Crystal record: Ag2CdSiS3Se (Cm)

The starting structure is a calculated one from the Open Quantum Materials Database.

Our DFT code relaxed the cell in HSE06, with our DFT code's soft PAW datasets, plane waves to 420 eV, Gaussian smearing of 0.02 eV, and energies, forces and stresses corrected to twice the k-points along each axis by r2SCAN's change. That geometry also served for PBEsol+SOC (VASP). A copy was also relaxed with r2SCAN (our DFT code).

Computing times, on virtual CPUs of a shared AMD EPYC server
Method | k-points | One run
HSE06 (our DFT code) | 3×3×3 | 1.9 min on 1 CPU
r2SCAN (our DFT code) | 5×5×5 | 1.9 min on 1 CPU
PBEsol+SOC (VASP) | 5×5×5 | not given
LAK (VASP) | 5×5×5 | not given
DSH (our DFT code) | 3×3×3 | 2 min on 1 CPU
One run is the wall time to compute the 8-atom cell from scratch, at fixed geometry with those k-points, plus any analysis of its bands, orbitals and charges, which differs between methods. One run of DSH (our DFT code) leaves out the run for its permittivity. Semilocal runs correct the energies, forces and stresses of HSE06 (our DFT code) for a coarse k-mesh, and a single run's time leaves them out.

The formation energy's elemental references include the S8 molecule. The HSE06 k-mesh is coarse, which can put its gap about 0.05 eV off.

Monoclinic, Cm (No. 8), with a = 8.012 Å, b = 7.902 Å, c = 7.094 Å, β = 123.9°
Si 2a (0.016, 0, 0.517)
S 2a (0.122, 0, 0.300), 4b (0.118, 0.217, 0.735)
Se 2a (0.673, 0, 0.277)
Ag 4b (0.498, 0.266, 0.001)
Cd 2a (0.507, 0, 0.513)

Cd has 3 S at 2.57 to 2.59 and 1 Se at 2.66 Å; Si has 3 S at 2.14 and 1 Se at 2.29 Å; Ag has 3 S at 2.56 and 1 Se at 2.68 Å.

Property | HSE06 | r2SCAN | PBEsol+SOC
Band gap (eV) | 1.85 | 1.22 | 0.67
Formation energy (eV/atom) | −0.542 | −0.544 | n/a
Volume per atom (Å³) | 23.29 | 23.04 | n/a
Harmonic-mean electron mass (m_e) | n/a | 0.193 | n/a
Harmonic-mean hole mass (m_e) | n/a | 1.05 | n/a

In HSE06 the gap is indirect. HLE16 in the program VASP disagrees on the harmonic-mean hole mass, giving 1.39 m_e.

At 0 K, HSE06 finds no imaginary vibration at the zone centre.